Computed properties of HfP2O6F2 (P-3m1)

The starting structure is a calculated one, made by putting other elements into a structure from the Materials Project or the Crystallography Open Database and relaxing it with the learned potential PET-OMat.

Method
Structure relaxed by HSE06+D3 in the program VASP. Also run on that structure: G0W0@HSE06 (VASP). Relaxed separately: r2SCAN+D3(BJ) (VASP).

Computing times, on virtual CPUs of a shared AMD EPYC server
Method | k-points | One run
HSE06+D3 (VASP) | 3×3×3 | not given
r2SCAN+D3(BJ) (VASP) | 5×5×4 | not given
MS2 (GPAW) | 5×5×4 | 8.9 min on 2 CPUs
SCAN+rVV10 (VASP) | 5×5×4 | not given
HSE12s (VASP) | 3×3×3 | not given
G0W0@HSE06 (VASP) | 3×3×2 | not given
evGW0@PBEsol (VASP) | 3×3×2 | not given
G0W0+BSE (VASP) | 4×4×3 | not given
One run is the wall time to compute the 11-atom cell from scratch, at fixed geometry with those k-points, plus any analysis of its bands, orbitals and charges, which differs between methods. Semilocal runs correct the energies, forces and stresses of HSE06+D3 (VASP) and HSE12s (VASP) for a coarse k-mesh, and a single run's time leaves them out. The time of a method with +BSE in its name includes its semilocal bands and screening, but not the run whose gap it borrows.

The G0W0@HSE06 gap is rough, as its basis and k-mesh aren't fully converged. The formation energy's elemental references include orthorhombic P. HSE06+D3 (VASP): In tests on layered crystals, this functional mostly had a layer's own lattice within 1%, but put the layers 2 to 3% too far apart. The HSE06+D3 k-mesh is coarse, which can put its gap about 0.05 eV off.

Structure
{"space_group": "P-3m1 (No. 164)", "abc_angstrom": [5.403, 5.403, 6.043], "angles": [90, 90, 120], "sites": [["O", "6i", 0.1789, 0.3578, 0.1932], ["F", "2d", 0.6667, 0.3333, 0.4846], ["P", "2d", 0.3333, 0.6667, 0.2599], ["Hf", "1a", 0, 0, 0]]}

Stability
At 0 K, the machine-learned potential SevenNet-0+D3(BJ) finds a vibration that is very soft or unstable.

Properties
Band gap (eV): HSE06+D3 gives 6.74, G0W0@HSE06 gives 8.69, r2SCAN+D3(BJ) gives 5.52
Formation energy (eV/atom): r2SCAN+D3(BJ) gives −3.059
Volume per atom (Å³): HSE06+D3 gives 13.89, r2SCAN+D3(BJ) gives 13.24
Harmonic-mean electron mass (m_e): HSE06+D3 gives 0.932, r2SCAN+D3(BJ) gives 0.951

In HSE06+D3 the gap is direct; the valence edge is mainly O p; the conduction edge is mainly Hf d. The self-consistent evGW0@PBEsol in the program VASP gives a band gap of 8.48 eV. Local-orbital vdW-DF-C09 in the program SIESTA has no result, as it relaxes the crystal to another structure. Excitons were added by the Bethe-Salpeter equation (G0W0+BSE, in VASP), on PBEsol bands moved rigidly to the gap of G0W0@HSE06. In tests, such excitons' binding energies lay up to 35% above those of published calculations. The ions are held still. In a polar crystal their screening weakens the real binding, at times severalfold if it is well under 1 eV. The equation's k-mesh and limited bands can put its refractive index 5% off, or 10% near the absorption edge. Too narrow a borrowed gap puts the excitons too low by as much, and an index too high. In G0W0+BSE, the lowest direct exciton's binding energy is 1.44 eV and the mean refractive index at 589 nm is 1.61. The binding energy counts from the smallest direct gap, and that exciton is dark or weak.